Relaxed structures: AgGaTe2

In AgGaTe2, one Ag atom in 8 was replaced by Li, Fe or W. All runs used one cell of 32 atoms, in which the atoms and the lattice relaxed.

AgGaTe2 (I-42d), relaxed in r2SCAN+rVV10:
{"group": "I-42d", "cell": {"a": 6.331, "c": 12.034}, "sites": [["Ag", "4a", 0, 0, 0], ["Ga", "4b", 0, 0, 0.5], ["Te", "8d", 0.2314, 0.75, 0.625]]}

Li substituting for Ag in AgGaTe2 (I-42d), 1 in 8, relaxed in r2SCAN:
{"group": "I-4", "cell": {"a": 9.006, "c": 24.157}, "sites": [["Ag", "2a", 0, 0, 0], ["Ag", "2c", 0, 0.5, 0.25], ["Ag", "2d", 0, 0.5, 0.75], ["Ag", "8g", 0.2454, 0.7511, 0.3759], ["Ga", "4e", 0, 0, 0.2496], ["Ga", "4f", 0, 0.5, 0.5003], ["Ga", "8g", 0.2495, 0.7504, 0.1249], ["Li", "2b", 0, 0, 0.5], ["Te", "8g", 0.0083, 0.2596, 0.9371], ["Te", "8g", 0.0087, 0.7592, 0.1871], ["Te", "8g", 0.0099, 0.7601, 0.6876], ["Te", "8g", 0.0128, 0.258, 0.4391]]}

Li substituting for Ag in AgGaTe2 (I-42d), 1 in 8, relaxed in PBEsol:
{"group": "I-4", "cell": {"a": 8.88, "c": 24.139}, "sites": [["Ag", "2a", 0, 0, 0], ["Ag", "2c", 0, 0.5, 0.25], ["Ag", "2d", 0, 0.5, 0.75], ["Ag", "8g", 0.245, 0.7515, 0.376], ["Ga", "4e", 0, 0, 0.2496], ["Ga", "4f", 0, 0.5, 0.5003], ["Ga", "8g", 0.2491, 0.7508, 0.125], ["Li", "2b", 0, 0, 0.5], ["Te", "8g", 0.0053, 0.2568, 0.9371], ["Te", "8g", 0.0054, 0.7564, 0.1871], ["Te", "8g", 0.0072, 0.7573, 0.6876], ["Te", "8g", 0.0108, 0.2558, 0.439]]}

Li substituting for Ag in AgGaTe2 (I-42d), 1 in 8, relaxed in r2SCAN+rVV10:
{"group": "I-4", "cell": {"a": 8.952, "c": 23.997}, "sites": [["Ag", "2a", 0, 0, 0], ["Ag", "2c", 0, 0.5, 0.25], ["Ag", "2d", 0, 0.5, 0.75], ["Ag", "8g", 0.2446, 0.7512, 0.376], ["Ga", "4e", 0, 0, 0.2494], ["Ga", "4f", 0, 0.5, 0.5004], ["Ga", "8g", 0.2495, 0.7503, 0.1249], ["Li", "2b", 0, 0, 0.5], ["Te", "8g", 0.0076, 0.2591, 0.937], ["Te", "8g", 0.0081, 0.7586, 0.187], ["Te", "8g", 0.0095, 0.7597, 0.6877], ["Te", "8g", 0.0127, 0.257, 0.4394]]}

Fe substituting for Ag in AgGaTe2 (I-42d), 1 in 8, spin-polarized, relaxed in r2SCAN:
{"group": "I-4", "cell": {"a": 8.941, "c": 24.337}, "sites": [["Ag", "2a", 0, 0, 0], ["Ag", "2c", 0, 0.5, 0.25], ["Ag", "2d", 0, 0.5, 0.75], ["Ag", "8g", 0.2457, 0.752, 0.3762], ["Fe", "2b", 0, 0, 0.5], ["Ga", "4e", 0, 0, 0.2482], ["Ga", "4f", 0, 0.5, 0.501], ["Ga", "8g", 0.2471, 0.2476, 0.3754], ["Te", "8g", 0.0085, 0.7606, 0.6883], ["Te", "8g", 0.0088, 0.7572, 0.186], ["Te", "8g", 0.0096, 0.259, 0.9368], ["Te", "8g", 0.0098, 0.2487, 0.4412]]}

Fe substituting for Ag in AgGaTe2 (I-42d), 1 in 8, spin-polarized, relaxed in PBEsol:
{"group": "I-4", "cell": {"a": 8.815, "c": 24.319}, "sites": [["Ag", "2a", 0, 0, 0], ["Ag", "2c", 0, 0.5, 0.25], ["Ag", "2d", 0, 0.5, 0.75], ["Ag", "8g", 0.2456, 0.7527, 0.3764], ["Fe", "2b", 0, 0, 0.5], ["Ga", "4e", 0, 0, 0.2476], ["Ga", "4f", 0, 0.5, 0.5009], ["Ga", "8g", 0.2461, 0.2466, 0.3755], ["Te", "8g", 0.0055, 0.7584, 0.6886], ["Te", "8g", 0.006, 0.7537, 0.1856], ["Te", "8g", 0.0065, 0.2428, 0.4419], ["Te", "8g", 0.0074, 0.2564, 0.9368]]}

Fe substituting for Ag in AgGaTe2 (I-42d), 1 in 8, spin-polarized, relaxed in r2SCAN+rVV10:
{"group": "I-4", "cell": {"a": 8.889, "c": 24.186}, "sites": [["Ag", "2a", 0, 0, 0], ["Ag", "2c", 0, 0.5, 0.25], ["Ag", "2d", 0, 0.5, 0.75], ["Ag", "8g", 0.2456, 0.7522, 0.3763], ["Fe", "2b", 0, 0, 0.5], ["Ga", "4e", 0, 0, 0.2482], ["Ga", "4f", 0, 0.5, 0.5009], ["Ga", "8g", 0.247, 0.2477, 0.3753], ["Te", "8g", 0.0081, 0.7603, 0.6883], ["Te", "8g", 0.0082, 0.7568, 0.186], ["Te", "8g", 0.0093, 0.2587, 0.9368], ["Te", "8g", 0.0096, 0.2484, 0.4412]]}

W substituting for Ag in AgGaTe2 (I-42d), 1 in 8, relaxed in r2SCAN:
{"group": "I-4", "cell": {"a": 8.96, "c": 24.614}, "sites": [["Ag", "2a", 0, 0, 0], ["Ag", "2c", 0, 0.5, 0.25], ["Ag", "2d", 0, 0.5, 0.75], ["Ag", "8g", 0.2429, 0.7453, 0.8753], ["Ga", "4e", 0, 0, 0.2473], ["Ga", "4f", 0, 0.5, 0.5005], ["Ga", "8g", 0.2457, 0.7538, 0.6262], ["Te", "8g", 0.0031, 0.2389, 0.4398], ["Te", "8g", 0.0067, 0.7558, 0.1859], ["Te", "8g", 0.0071, 0.7605, 0.6896], ["Te", "8g", 0.0156, 0.2586, 0.9372], ["W", "2b", 0, 0, 0.5]]}

W substituting for Ag in AgGaTe2 (I-42d), 1 in 8, relaxed in PBEsol:
{"group": "I-4", "cell": {"a": 8.852, "c": 24.558}, "sites": [["Ag", "2a", 0, 0, 0], ["Ag", "2c", 0, 0.5, 0.25], ["Ag", "2d", 0, 0.5, 0.75], ["Ag", "8g", 0.2412, 0.7449, 0.8752], ["Ga", "4e", 0, 0, 0.2475], ["Ga", "4f", 0, 0.5, 0.5003], ["Ga", "8g", 0.2456, 0.2467, 0.3737], ["Te", "8g", 0.0008, 0.7621, 0.4395], ["Te", "8g", 0.0031, 0.7533, 0.1861], ["Te", "8g", 0.0048, 0.7579, 0.6895], ["Te", "8g", 0.014, 0.256, 0.9373], ["W", "2b", 0, 0, 0.5]]}

W substituting for Ag in AgGaTe2 (I-42d), 1 in 8, relaxed in r2SCAN+rVV10:
{"group": "I-4", "cell": {"a": 8.905, "c": 24.439}, "sites": [["Ag", "2a", 0, 0, 0], ["Ag", "2c", 0, 0.5, 0.25], ["Ag", "2d", 0, 0.5, 0.75], ["Ag", "8g", 0.2425, 0.7451, 0.8757], ["Ga", "4e", 0, 0, 0.2473], ["Ga", "4f", 0, 0.5, 0.5001], ["Ga", "8g", 0.2457, 0.2461, 0.3737], ["Te", "8g", 0.0027, 0.2399, 0.4396], ["Te", "8g", 0.0057, 0.7555, 0.1858], ["Te", "8g", 0.0068, 0.7602, 0.6896], ["Te", "8g", 0.0159, 0.2586, 0.9374], ["W", "2b", 0, 0, 0.5]]}
